Relaxed structures: Pb6Se5Te

One point defect at a time was put into Pb6Se5Te: Se vacancy (site 1 of 3); Pb vacancy (site 1 of 2); Se-on-Pb antisite (site 1 of 2). The perfect cell has 36 atoms. Its lattice was held, and the atoms relaxed.

A neutral Se vacancy (site 1 of 3) in Pb6Se5Te (C2/m), 36-atom cell, relaxed in r2SCAN:
{"group": "C2/m", "cell": {"a": 14.627, "b": 13.246, "c": 12.484, "beta": 115.28}, "sites": [["Pb", "4i", 0.0011, 0.5, 0.7419], ["Pb", "4i", 0.1659, 0, 0.0758], ["Pb", "4i", 0.1665, 0, 0.5907], ["Pb", "8j", 0.0031, 0.17, 0.7525], ["Pb", "8j", 0.1605, 0.3281, 0.5786], ["Pb", "8j", 0.1715, 0.3264, 0.0879], ["Se", "4g", 0, 0.1677, 0], ["Se", "4h", 0, 0.1607, 0.5], ["Se", "4i", 0.1678, 0, 0.8348], ["Se", "8j", 0.1641, 0.3393, 0.8301], ["Se", "8j", 0.1707, 0.3278, 0.3349], ["Te", "2b", 0, 0.5, 0], ["Te", "4i", 0.1693, 0, 0.3354]]}

A neutral Se vacancy (site 1 of 3) in Pb6Se5Te (C2/m), 36-atom cell, relaxed in PBEsol:
{"group": "C2/m", "cell": {"a": 14.445, "b": 13.077, "c": 12.329, "beta": 115.26}, "sites": [["Pb", "4i", 0.0016, 0.5, 0.2578], ["Pb", "4i", 0.1649, 0, 0.0759], ["Pb", "4i", 0.1671, 0, 0.591], ["Pb", "8j", 0.004, 0.1696, 0.7526], ["Pb", "8j", 0.1605, 0.3277, 0.5789], ["Pb", "8j", 0.1722, 0.3259, 0.0871], ["Se", "4g", 0, 0.1675, 0], ["Se", "4h", 0, 0.1603, 0.5], ["Se", "4i", 0.1682, 0, 0.8352], ["Se", "8j", 0.164, 0.34, 0.8303], ["Se", "8j", 0.1709, 0.3279, 0.3352], ["Te", "2b", 0, 0.5, 0], ["Te", "4i", 0.1691, 0, 0.3354]]}

A neutral Pb vacancy (site 1 of 2) in Pb6Se5Te (C2/m), 36-atom cell, relaxed in r2SCAN:
35
Lattice="1.2644 -6.6229 7.2032 1.2644 6.6229 7.2032 -10.1965 0 7.2028" pbc="T T T"
Pb -2.567 0 1.977
Pb -0.048 -4.231 5.411
Pb -7.573 0 5.368
Pb -0.048 4.231 5.411
Te -2.415 0 7.034
Se -6.374 -2.199 7.214
Se -6.374 2.199 7.214
Pb -5.076 -4.295 9.032
Pb -1.232 -2.252 9.031
Pb -5.136 0 8.977
Pb -1.232 2.252 9.031
Pb -5.076 4.295 9.032
Se -0.088 -4.38 10.738
Se -0.088 4.38 10.738
Se -3.834 -2.146 10.821
Se -7.548 0 10.81
Se -0.004 0 10.817
Se -3.834 2.146 10.821
Pb -6.492 -2.169 12.508
Pb -2.475 0 12.55
Pb -6.492 2.169 12.508
Pb -2.578 -4.369 12.615
Pb -2.578 4.369 12.615
Se -1.3 -2.214 14.399
Te -5.099 0 14.447
Te 2.486 0 14.38
Se -1.3 2.214 14.399
Se -8.881 -2.296 14.493
Se -8.881 2.296 14.493
Pb -7.67 -4.347 16.247
Pb -7.802 0 16.192
Pb -7.67 4.347 16.247
Se -6.393 -2.151 18.024
Se -2.598 0 17.993
Se -6.393 2.151 18.024

A neutral Pb vacancy (site 1 of 2) in Pb6Se5Te (C2/m), 36-atom cell, relaxed in PBEsol:
35
Lattice="1.2499 -6.5386 7.1137 1.2499 6.5386 7.1137 -10.0709 0 7.1117" pbc="T T T"
Pb -2.556 0 1.912
Pb -0.047 -4.19 5.327
Pb -7.48 0 5.316
Pb -0.047 4.19 5.327
Te -2.355 0 6.941
Pb -5.018 -4.245 8.93
Pb -1.218 -2.224 8.921
Pb -5.058 0 8.856
Pb -1.218 2.224 8.921
Pb -5.018 4.245 8.93
Pb -8.821 -2.228 8.954
Pb -8.821 2.228 8.954
Se -0.078 -4.341 10.614
Se -0.078 4.341 10.614
Se -3.78 -2.12 10.688
Se -7.466 0 10.662
Se 0.009 0 10.698
Se -3.78 2.12 10.688
Pb -2.546 -4.316 12.449
Pb -6.414 -2.163 12.369
Pb -2.447 0 12.399
Pb -6.414 2.163 12.369
Pb -2.546 4.316 12.449
Se -5.053 -4.351 14.219
Se -1.28 -2.174 14.23
Te 2.457 0 14.197
Se -1.28 2.174 14.23
Se -5.053 4.351 14.219
Se -8.772 -2.265 14.305
Te -5.033 0 14.263
Se -8.772 2.265 14.305
Pb -7.705 0 15.976
Se -6.316 -2.104 17.795
Se -2.566 0 17.767
Se -6.316 2.104 17.795

A neutral Se-on-Pb antisite (site 1 of 2) in Pb6Se5Te (C2/m), 36-atom cell, relaxed in r2SCAN:
36
Lattice="1.2644 -6.6229 7.2032 1.2644 6.6229 7.2032 -10.1965 0 7.2028" pbc="T T T"
Se -5.015 0 3.608
Se -0.49 0 5.27
Pb -0.094 -4.331 5.431
Pb -0.094 4.331 5.431
Te -2.238 0 6.989
Se -2.473 -4.399 7.175
Se -6.269 -2.207 7.221
Te -10.134 0 7.178
Se -6.269 2.207 7.221
Se -2.473 4.399 7.175
Pb -5.135 -4.346 9.083
Pb -1.224 -2.27 9.06
Pb -5.354 0 9.127
Pb -1.224 2.27 9.06
Pb -5.135 4.346 9.083
Se -0.042 -4.326 10.64
Se -0.042 4.326 10.64
Se -3.698 -2.16 10.79
Se 0.091 0 10.831
Se -3.698 2.16 10.79
Se -7.553 0 10.868
Pb -2.724 -4.277 12.574
Pb -6.554 -2.23 12.635
Pb -2.472 0 12.564
Pb -6.554 2.23 12.635
Pb -2.724 4.277 12.574
Te -5.016 0 14.406
Se -8.841 -2.274 14.483
Se -8.841 2.274 14.483
Pb -7.766 0 16.238
Pb -0.15 0 16.228
Pb -7.724 -4.312 16.265
Pb -7.724 4.312 16.265
Se -6.29 -2.144 18.006
Se -6.29 2.144 18.006
Pb -5.076 0 19.74

A neutral Se-on-Pb antisite (site 1 of 2) in Pb6Se5Te (C2/m), 36-atom cell, relaxed in PBEsol:
36
Lattice="1.2499 -6.5386 7.1137 1.2499 6.5386 7.1137 -10.0709 0 7.1117" pbc="T T T"
Se -4.964 0 3.537
Pb -0.068 -4.268 5.349
Pb -7.479 0 5.289
Se -0.333 0 5.264
Pb -0.068 4.268 5.349
Te -2.203 0 6.911
Se -2.471 -4.347 7.073
Se -6.214 -2.181 7.108
Se -6.214 2.181 7.108
Se -2.471 4.347 7.073
Pb -5.045 -4.298 8.97
Pb -1.189 -2.258 8.958
Pb -5.325 0 9.048
Pb -1.189 2.258 8.958
Pb -5.045 4.298 8.97
Se -0.007 -4.351 10.549
Se -0.007 4.351 10.549
Se -3.701 -2.119 10.64
Se -3.701 2.119 10.64
Se 0.066 0 10.677
Se -7.58 0 10.755
Pb -2.657 -4.23 12.418
Pb -2.432 0 12.416
Pb -2.657 4.23 12.418
Pb -6.454 -2.219 12.474
Pb -6.454 2.219 12.474
Te -4.976 0 14.209
Se -8.784 -2.224 14.279
Se -8.784 2.224 14.279
Pb -7.656 0 16.037
Pb -0.117 0 16.018
Pb -7.607 -4.26 16.066
Pb -7.607 4.26 16.066
Se -6.239 -2.106 17.772
Se -6.239 2.106 17.772
Te -7.516 0 21.297
